Computed properties of Sc3W2Se (Immm)

Sc3W2Se was modelled from Sc3Sb2Se (Immm) by replacing Sb by W.

Structure relaxed by r2SCAN in a DFT program. Relaxed separately: the hybrid HSE06, PBEsol and the machine-learned potential PET-OMAD-S.

Computing times, on virtual CPUs of a shared AMD EPYC server
Method | k-points | One run
r2SCAN | 10×10×10 | 98 s on 1 CPU
PBEsol | 10×10×10 | 61 s on 1 CPU
r2SCAN+SOC | 10×10×10 | 2.1 min on 2 CPUs
HSE06 | 8×8×8 | 49 s on 8 CPUs
PET-OMAD-S | n/a | under 1 s on 1 CPU
One run is the wall time to compute the 6-atom cell from scratch, at fixed geometry with those k-points, plus any analysis of its bands, orbitals and charges, which differs between methods.

The cell's proportions changed by 74% as it relaxed. A machine-learned potential finds that this structure, once disturbed, distorts and gains at least 449 meV per atom. HSE06 tends to make a metal's bands too wide and its moments too large, so a GGA is often nearer to measurement. The density of states is a broadened average over interpolated bands, and can be 20% or more from the value at the Fermi level itself.

Formation energy (eV/atom): r2SCAN gives 0.152, HSE06 gives 0.226, PBEsol gives 0.146, PET-OMAD-S gives 0.128
Volume per atom (Å³): r2SCAN gives 19.80, HSE06 gives 19.63, PBEsol gives 19.34, PET-OMAD-S gives 19.71
Density of states at E_F (states/eV per atom): r2SCAN gives 1.02, HSE06 gives 0.77, PBEsol gives 1.14
Highest phonon at Γ (cm⁻¹): r2SCAN gives 375, HSE06 gives 370, PBEsol gives 390, PET-OMAD-S gives 417

It has no band gap in r2SCAN, and the states at the Fermi level are mainly Sc d and W d. It has none in HSE06 either.

At 0 K, r2SCAN finds it unstable, with imaginary vibration at the zone centre (down to 107i cm⁻¹). In r2SCAN it is unstable against its elements.

The crystal is orthorhombic (Immm). Its primitive cell in extended XYZ format, in Å:
6
Lattice="-3.0113 0 0 0 0 -5.0391 1.5056 -7.8295 2.5196" pbc="T T T"
Sc 0 0 0
Sc -1.506 -2.098 -2.52
Sc 0 -5.732 0
Se 0 0 -2.52
W 0 -4.534 -2.52
W -1.506 -3.295 0